Relaxed structures: MgZnAl4O8

A uniaxial stress strained MgZnAl4O8 along [001]. Positive strain is tensile. The atoms and the rest of the lattice relaxed, so that the only stress is the imposed one.

MgZnAl4O8 (F-43m), -1% uniaxial strain along [001], relaxed in PBE (VASP):
{"group": "I-4m2", "cell": {"a": 5.799, "c": 8.09}, "sites": [["Al", "8i", 0, 0.2485, 0.1244], ["Mg", "2d", 0, 0.5, 0.75], ["O", "8i", 0, 0.2218, 0.8875], ["O", "8i", 0, 0.2797, 0.3617], ["Zn", "2b", 0, 0, 0.5]]}

MgZnAl4O8 (F-43m), -2% uniaxial strain along [001], relaxed in PBE (VASP):
{"group": "I-4m2", "cell": {"a": 5.82, "c": 8.008}, "sites": [["Al", "8i", 0, 0.2484, 0.1245], ["Mg", "2d", 0, 0.5, 0.75], ["O", "8i", 0, 0.2208, 0.8864], ["O", "8i", 0, 0.2808, 0.3629], ["Zn", "2b", 0, 0, 0.5]]}

MgZnAl4O8 (F-43m), -3% uniaxial strain along [001], relaxed in PBE (VASP):
{"group": "I-4m2", "cell": {"a": 5.841, "c": 7.927}, "sites": [["Al", "8i", 0, 0.2483, 0.1245], ["Mg", "2d", 0, 0.5, 0.75], ["O", "8i", 0, 0.2197, 0.8851], ["O", "8i", 0, 0.2819, 0.3642], ["Zn", "2b", 0, 0, 0.5]]}

MgZnAl4O8 (F-43m), -3% uniaxial strain along [001], other dimensions held, relaxed in PBE (VASP):
{"group": "I-4m2", "cell": {"a": 5.778, "c": 7.927}, "sites": [["Al", "8i", 0, 0.2485, 0.1245], ["Mg", "2d", 0, 0.5, 0.75], ["O", "8i", 0, 0.2209, 0.8856], ["O", "8i", 0, 0.2808, 0.3636], ["Zn", "2b", 0, 0, 0.5]]}
